Relaxed structures: AcIrCoO6

One point defect at a time was put into AcIrCoO6: Ac interstitial; F interstitial. The perfect cell has 27 atoms. Its lattice was held, and the atoms relaxed.

AcIrCoO6 (P312), spin-polarized, relaxed in PBEsol (VASP):
{"group": "P312", "cell": {"a": 5.086, "c": 5.241}, "sites": [["Ac", "1d", "1/3", "2/3", 0.5], ["Co", "1a", 0, 0, 0], ["Ir", "1e", "2/3", "1/3", 0], ["O", "6l", 0.321, 0.0402, 0.799]]}

A neutral Ac interstitial in AcIrCoO6 (P312), 27-atom cell, spin-polarized, relaxed in PBEsol (VASP):
28
Lattice="5.0864 0 5.2408 -2.5432 4.405 5.2408 -2.5432 -4.405 5.2408" pbc="T T T"
O -1.215 0.866 3.896
O -0.306 -1.446 4.01
O 1.404 0.519 4.084
Co -0.064 0.028 5.067
Ir 0.116 -2.762 5.31
O -1.776 -0.311 5.91
O 0.703 1.527 6.22
O -1.477 -3.196 6.35
O 3.608 0.321 6.293
O -1.792 2.935 6.255
O 0.7 -1.101 6.365
Ac -2.944 -1.866 7.832
Ac 2.702 -1.455 7.861
Ac -0.666 0.489 7.861
Ac 0.235 3.64 7.89
O 1.617 -3.128 9.429
O 1.395 0.102 9.357
O 2.12 3.035 9.372
O -0.881 -1.215 9.503
O -3.347 0.242 9.467
O -0.528 1.851 9.813
Ir 2.541 1.438 10.413
Ir -0.045 -2.806 10.482
Co -4.946 0.024 10.482
Co 0.034 0.199 10.655
O 0.344 -1.318 11.638
O 1.19 1.145 11.712
O -1.266 0.776 11.827

A neutral F interstitial in AcIrCoO6 (P312), 27-atom cell, spin-polarized, relaxed in PBEsol (VASP):
28
Lattice="5.0864 0 5.2408 -2.5432 4.405 5.2408 -2.5432 -4.405 5.2408" pbc="T T T"
Co 0.027 0.002 0.091
O -0.605 -1.403 4.106
O 1.566 0.194 4.216
O -0.914 1.255 4.175
Co 0.016 -0.035 5.185
Ir 2.563 1.441 5.321
O 0.593 -1.491 6.154
O -1.566 0.126 6.195
O 0.891 1.188 6.264
O -1.97 2.928 6.28
O -1.424 -3.285 6.351
O 3.551 0.17 6.416
Ac 0.09 3.085 7.741
F 1.13 -3.614 7.805
Ac -2.548 -1.491 7.805
Ac 2.438 -1.659 7.869
O -0.936 1.207 9.194
O -0.432 -1.567 9.26
O 1.543 0.204 9.331
O -3.728 0.263 9.257
O 1.912 3.039 9.476
O 1.823 -2.865 9.952
Co -0.01 -0.063 10.279
Ir -2.532 1.427 10.289
Ir 2.519 1.457 10.426
O -1.715 -0.184 10.899
O 0.845 1.192 11.375
O 0.43 -1.345 11.594
